Hexagonal Pr2Mn9B2C4 from first principles

The starting structure is that of Lu2Rh9B6 (P6/mmm), with Lu replaced by Pr, Rh replaced by Mn, and the B on one of its sites replaced by C.

VASP relaxed the atoms and the lattice in PBE, with PBE PAW potentials (B, C, Mn_pv, Pr_3), a 520 eV cutoff, Gaussian smearing of 0.1 eV and 6×6×3 k-points along the computed cell's own vectors. The spins are collinear and spin–orbit coupling is left out, so no moment has an orbital part. An atom's moment is the part within a sphere round it, so the atoms' moments needn't add up to the cell's. In a test, such moments on V to Ni lay typically 0.2 to 0.4 μB from measured ordered moments. In a test, a search of spin orders like the one below ended with antiparallel spins for three in four known antiferromagnets, and with parallel ones for seven in eight ferromagnets.

Computing times, on virtual CPUs of a shared server
Method | k-points | Work | Runs | Total CPU time
PBE (VASP) | 6×6×3 | 1 cell of 17 atoms, relaxed | 4 | 78 min
A total includes any relaxation, mostly from another method's geometry, and further runs for band edges, spin states, other properties or references, whose cells and meshes can differ.

The 4f electrons of Pr are frozen in the core, as in Pr³⁺, so no computed moment includes theirs. By Hund's rules the free ion has 3.2 μB, from spin and orbit together, and a crystal's field can lower that. The PBE formation energy is against the pure elements, each relaxed by the same method, and has no fitted corrections. In a test on known compounds, such values lay typically 0.05 eV per atom from measured enthalpies, and over 0.18 in one case of ten. It doesn't show whether the crystal is stable against other compounds.

Net spin moment of the 17-atom cell, without the 4f electrons of Pr: PBE gives 13.57 μB
Formation energy: PBE gives 0.011 eV/atom
Volume: PBE gives 11.79 Å³ per atom

In PBE the state given has parallel spins, and no gap or one of under 0.1 eV. Its spins started with sizes of 4 μB on Mn. The crystal was first relaxed from a start with parallel spins, and two other patterns of signs were then tried at that geometry. The first state is the one given. The nearest other had antiparallel spins that don't cancel, with a net moment of 10.53 μB for this cell, and lay 27 meV per atom of Mn above it. An order that wasn't tried may lie lower. The relaxation kept the symmetry of the atoms and their starting spins. Any distortions of under 0.02 Å were then averaged out.

The crystal is hexagonal, P6/mmm (No. 191), with a = 5.337 Å, c = 8.122 Å. These and the sites are of the conventional cell, and the computed one has 17 atoms.

Element | Site | Position | Spin moment in PBE, without the 4f electrons of Pr (μB)
B | 2c | 1/3, 2/3, 0 | −0.12
C | 4h | 1/3, 2/3, 0.3333 | −0.09
Mn | 6i | 0, 1/2, 0.1686 | 1.66
Mn | 3g | 0, 1/2, 1/2 | 1.38
Pr | 2e | 0, 0, 0.3010 | −0.10